Crystal record: Mg2GdPt9 (P4/mbm)

The starting structure is that of SmNi9In2 (P4/mbm), with Sm replaced by Gd, In replaced by Mg, and Ni replaced by Pt.

Method
VASP relaxed the atoms and the lattice in PBE+U, with PBE PAW potentials (Mg, Gd, Pt), a 520 eV cutoff, Gaussian smearing of 0.1 eV, U = 6 eV on Gd f and 3×3×5 k-points along the computed cell's own vectors. The spins are collinear and spin–orbit coupling is left out, so no moment has an orbital part. An atom's moment is the part within a sphere round it, so the atoms' moments needn't add up to the cell's. In a test, a search of spin orders like the one below ended with antiparallel spins for three in four known antiferromagnets, and with parallel ones for seven in eight ferromagnets.

Computing times, on virtual CPUs of a shared server
Method | k-points | Work | Runs | Total CPU time
PBE+U (VASP) | 3×3×5 | 1 cell of 24 atoms, relaxed | 3 | 2.1 h
A total includes any relaxation, mostly from another method's geometry, and further runs for band edges, spin states, other properties or references, whose cells and meshes can differ.

A machine-learned potential finds that the relaxed structure, once disturbed, distorts and gains about 8 meV per atom or more. The PBE+U formation energy is against the pure elements, each relaxed by the same method, and has no fitted corrections. In a test on known compounds, such values lay typically 0.05 eV per atom from measured enthalpies, and over 0.18 in one case of ten. It doesn't show whether the crystal is stable against other compounds.

Structure
The crystal is tetragonal (P4/mbm). Its 24-atom cell in extended XYZ format, in Å:
24
Lattice="9.0222 0 0 0 9.0222 0 0 0 5.2572" pbc="T T T"
Mg 1.068 5.579 0
Mg 7.955 3.443 0
Mg 3.443 1.068 0
Mg 5.579 7.955 0
Gd 4.511 4.511 0
Gd 0 0 0
Pt 0 4.511 2.629
Pt 4.511 0 2.629
Pt 5.038 6.36 2.629
Pt 3.984 2.662 2.629
Pt 8.496 1.849 2.629
Pt 0.527 7.173 2.629
Pt 6.36 3.984 2.629
Pt 2.662 5.038 2.629
Pt 1.849 0.527 2.629
Pt 7.173 8.496 2.629
Pt 2.867 7.378 3.994
Pt 6.155 1.644 3.994
Pt 1.644 2.867 3.994
Pt 7.378 6.155 3.994
Pt 6.155 1.644 1.264
Pt 2.867 7.378 1.264
Pt 7.378 6.155 1.264
Pt 1.644 2.867 1.264

Spin moments in μB, in the same order of atoms:
PBE+U: 0.00 0.00 0.00 0.00 6.89 6.89 −0.02 −0.02 −0.02 −0.02 −0.02 −0.02 −0.02 −0.02 −0.02 −0.02 −0.02 −0.02 −0.02 −0.02 −0.02 −0.02 −0.02 −0.02

Results
Property | Method and value
Net spin moment of the 24-atom cell | PBE+U gives 13.97 μB
Formation energy | PBE+U gives −0.539 eV/atom
Volume | PBE+U gives 17.83 Å³ per atom

In PBE+U the state given has parallel spins, and no gap or one of under 0.1 eV. Its spins started with sizes of 7 μB on Gd. The crystal was first relaxed from a start with parallel spins, and one other pattern of signs was then tried at that geometry. The first state is the one given. The other had antiparallel spins that cancel, and lay within 1 meV per atom of Gd of it, above or below. So small a difference leaves the true order open. The relaxation kept the symmetry of the atoms and their starting spins. Any distortions of under 0.02 Å were then averaged out.